Relaxed structures: Mg2Zn3O5

One point defect at a time was put into Mg2Zn3O5: O vacancy (site 5 of 5); Mg vacancy (site 2 of 2); Mg-on-Zn antisite (site 1 of 3). The perfect cell has 30 atoms. Its lattice was held, and the atoms relaxed.

A neutral O vacancy (site 5 of 5) in Mg2Zn3O5 (R3m), 30-atom cell, relaxed in PBE (VASP):
29
Lattice="4.9065 -2.8327 0 4.9065 2.8327 0 -1.6355 0.9442 13.2774" pbc="T T T"
Zn 0 0 0.302
O 3.271 0 2.014
O 6.542 0 2.014
Mg 1.66 -0.958 2.598
Mg 4.906 -0.916 2.598
Mg 3.246 1.875 2.598
O 4.905 -0.959 4.584
O 1.624 -0.938 4.584
O 3.283 1.896 4.584
Zn 3.265 -1.885 5.309
Zn 1.641 0.948 5.305
Zn 4.906 0.938 5.305
O 3.269 -1.888 7.306
O 1.637 0.945 7.299
O 4.907 0.942 7.299
Mg 0.002 -0.001 7.94
Mg 3.271 0.003 7.945
Mg 6.54 -0.001 7.945
O 0.01 -0.006 9.931
O 3.271 0.012 9.934
O 6.532 -0.006 9.934
Zn 1.653 -0.954 10.648
Zn 4.889 -0.955 10.649
Zn 3.272 1.909 10.649
O 1.669 -0.964 12.651
O 4.873 -0.964 12.651
O 3.271 1.928 12.651
Zn 1.636 0.944 13.254
Zn 4.906 0.944 13.254

A neutral Mg vacancy (site 2 of 2) in Mg2Zn3O5 (R3m), 30-atom cell, spin-polarized, relaxed in PBE (VASP):
29
Lattice="4.9065 -2.8327 0 4.9065 2.8327 0 -1.6355 0.9442 13.2774" pbc="T T T"
Zn 3.27 0.008 0.026
Zn 6.55 -0.005 0.025
Zn 4.899 2.829 0.026
O 3.27 -0.261 1.91
O 0.226 0.131 1.91
O 6.316 0.131 1.91
Mg 1.635 -0.944 2.702
Mg 4.906 -0.944 2.702
O 1.636 -0.945 4.681
O 4.907 -0.944 4.681
O 3.271 1.888 4.827
Zn 1.645 0.949 5.336
Zn 4.897 0.95 5.336
Zn 8.178 0.934 5.336
O 3.271 -1.879 7.349
O 1.628 0.939 7.349
O 4.915 0.94 7.349
Mg 3.271 0.005 7.933
Mg 6.547 -0.003 7.931
Mg 4.902 2.83 7.933
O 3.271 0.002 9.926
O 6.543 -0.001 9.925
O 4.905 2.832 9.926
Zn 1.635 -0.944 10.594
Zn 4.906 -0.944 10.594
Zn 3.271 1.889 10.599
O 4.918 -0.937 12.582
O 3.259 1.896 12.585
O 6.542 1.875 12.582

A neutral Mg-on-Zn antisite (site 1 of 3) in Mg2Zn3O5 (R3m), 30-atom cell, relaxed in PBE (VASP):
30
Lattice="4.9065 -2.8327 0 4.9065 2.8327 0 -1.6355 0.9442 13.2774" pbc="T T T"
Zn 3.271 0 0.012
Zn 6.542 0 0.012
O 0 0 1.986
O 3.271 0 2.022
O 6.542 0 2.022
Mg 4.907 -0.952 2.639
Mg 1.629 -0.941 2.639
Mg 3.277 1.892 2.639
O 1.634 -0.944 4.63
O 4.907 -0.945 4.631
O 3.272 1.889 4.631
Zn 3.27 -1.888 5.326
Zn 1.636 0.945 5.327
Zn 4.907 0.943 5.327
O 3.271 -1.888 7.327
O 1.636 0.944 7.328
O 4.906 0.944 7.328
Mg -0.001 0 7.942
Mg 3.271 0 7.942
Mg 6.542 0 7.942
O -0.002 0.001 9.934
O 3.271 -0.002 9.935
O 6.544 0.001 9.935
Zn 1.63 -0.941 10.624
Zn 4.912 -0.941 10.624
Zn 3.271 1.882 10.624
O 1.647 -0.951 12.626
O 4.895 -0.951 12.626
O 3.271 1.902 12.626
Mg -1.635 0.944 13.276
